Crystal record: Rb2LiDyBr6 (P4/mmm)

Rb2LiDyBr6 was derived from Rb2LiDyBr6 (I4/mmm) by rearranging the Li and Dy atoms into a pattern of space group P4/mmm.

How was it computed?
The geometry is from PBEsol (our DFT code, 420 eV cutoff) under symmetry constraints. Single-point runs followed with the hybrid HSE06 (our DFT code). Values from the machine-learned potential PET-OMat-S follow a separate relaxation.

Computing times, on virtual CPUs of a shared AMD EPYC server
Method | k-points | One run
PBEsol (our DFT code) | 4×4×6 | 2.2 min on 1 CPU
r2SCAN (VASP) | 4×4×6 | not given
r2SCANh (VASP) | 2×2×3 | not given
HSE06 (our DFT code) | 2×2×3 | 2.6 min on 2 CPUs
PET-OMat-S | n/a | under 1 s on 1 CPU
One run is the wall time to compute the 10-atom cell from scratch, at fixed geometry with those k-points, plus any analysis of its bands, orbitals and charges, which differs between methods.

A machine-learned potential finds that this structure, once disturbed, distorts and gains at least 7 meV per atom. The formation energy's elemental references include the Br2 molecule. PBEsol: Without U the 4f levels lie too near the Fermi level. HSE06: An open 4f shell can settle in one of several states, which need not be the lowest. The spins were started parallel, and another order may lie lower.

What does the calculation predict?
Property | PBEsol | HSE06 | PET-OMat-S
Band gap (eV) | 0.15 | 3.80 | n/a
Formation energy (eV/atom) | −1.865 | n/a | −1.889
Spin moment per atom (μB) | 0.50 | 0.50 | n/a
Volume per atom (Å³) | 32.26 | n/a | 34.75
Bulk modulus (GPa) | n/a | n/a | 16

The PBEsol gap is so narrow that the bands may be crossed or inverted.

What is known of its stability?
At 0 K, PET-OMat-S finds it unstable, with imaginary vibration at the zone centre (down to 78i cm⁻¹).

Where are the atoms?
The crystal is tetragonal (P4/mmm). Its primitive cell in POSCAR format:
Rb2LiDyBr6
1.0
-3.8201 3.8201 5.4024
3.8201 -3.8201 5.4024
3.9082 3.9082 0
Li Dy Br Rb
1 1 6 2
Direct
0 0 0
0.5 0.5 0
0.2486 0.2486 0
0.7514 0.7514 0
0 0 0.5
0.5 0.5 0.5
0.2486 0.7514 0
0.7514 0.2486 0
0.5 0 0.5
0 0.5 0.5